Relaxed structures: W3MoO12

Biaxial strain was applied to W3MoO12 in the (100) plane. Positive strain is tensile. The atoms and the rest of the lattice relaxed, so that the only stress is the imposed one.

W3MoO12 (P4), -1.2% biaxial strain in the (100) plane, relaxed in PBEsol (VASP):
{"group": "P2", "cell": {"a": 5.179, "b": 7.789, "c": 5.256, "beta": 90.0}, "sites": [["Mo", "1d", 0.5, 0.2167, 0.5], ["O", "1a", 0, 0.0085, 0], ["O", "1a", 0, 0.5082, 0], ["O", "1d", 0.5, 0.4922, 0.5], ["O", "1d", 0.5, 0.9937, 0.5], ["O", "2e", 0.1979, 0.7514, 0.6983], ["O", "2e", 0.2008, 0.2499, 0.3007], ["O", "2e", 0.3011, 0.2492, 0.7989], ["O", "2e", 0.3024, 0.7506, 0.1986], ["W", "1a", 0, 0.2804, 0], ["W", "1a", 0, 0.7808, 0], ["W", "1d", 0.5, 0.7176, 0.5]]}

W3MoO12 (P4), -2.4% biaxial strain in the (100) plane, relaxed in PBEsol (VASP):
{"group": "P2", "cell": {"a": 5.116, "b": 7.694, "c": 5.279, "beta": 90.01}, "sites": [["Mo", "1d", 0.5, 0.2187, 0.5], ["O", "1a", 0, 0.0095, 0], ["O", "1a", 0, 0.5092, 0], ["O", "1d", 0.5, 0.4909, 0.5], ["O", "1d", 0.5, 0.9925, 0.5], ["O", "2e", 0.192, 0.7519, 0.6936], ["O", "2e", 0.1948, 0.2505, 0.3058], ["O", "2e", 0.3071, 0.2489, 0.8039], ["O", "2e", 0.3083, 0.7502, 0.194], ["W", "1a", 0, 0.2781, 0], ["W", "1a", 0, 0.7785, 0], ["W", "1d", 0.5, 0.7195, 0.5]]}

W3MoO12 (P4), -3.6% biaxial strain in the (100) plane, relaxed in PBEsol (VASP):
{"group": "P2", "cell": {"a": 5.053, "b": 7.599, "c": 5.308, "beta": 90.01}, "sites": [["Mo", "1d", 0.5, 0.2212, 0.5], ["O", "1a", 0, 0.01, 0], ["O", "1a", 0, 0.5098, 0], ["O", "1d", 0.5, 0.4902, 0.5], ["O", "1d", 0.5, 0.9919, 0.5], ["O", "2e", 0.1868, 0.7525, 0.6898], ["O", "2e", 0.1894, 0.2512, 0.3098], ["O", "2e", 0.3125, 0.2486, 0.8079], ["O", "2e", 0.3136, 0.7498, 0.1903], ["W", "1a", 0, 0.2752, 0], ["W", "1a", 0, 0.7755, 0], ["W", "1d", 0.5, 0.7219, 0.5]]}

W3MoO12 (P4), -3.6% biaxial strain in the (100) plane, other dimensions held, relaxed in PBEsol (VASP):
{"group": "P2", "cell": {"a": 5.053, "b": 7.599, "c": 5.241, "beta": 90.0}, "sites": [["Mo", "1d", 0.5, 0.7798, 0.5], ["O", "1a", 0, 0.4894, 0], ["O", "1a", 0, 0.9892, 0], ["O", "1d", 0.5, 0.0089, 0.5], ["O", "1d", 0.5, 0.5107, 0.5], ["O", "2e", 0.1825, 0.2478, 0.3149], ["O", "2e", 0.1849, 0.749, 0.6853], ["O", "2e", 0.3171, 0.7511, 0.1873], ["O", "2e", 0.3179, 0.2499, 0.8145], ["W", "1a", 0, 0.2233, 0], ["W", "1a", 0, 0.7236, 0], ["W", "1d", 0.5, 0.2791, 0.5]]}
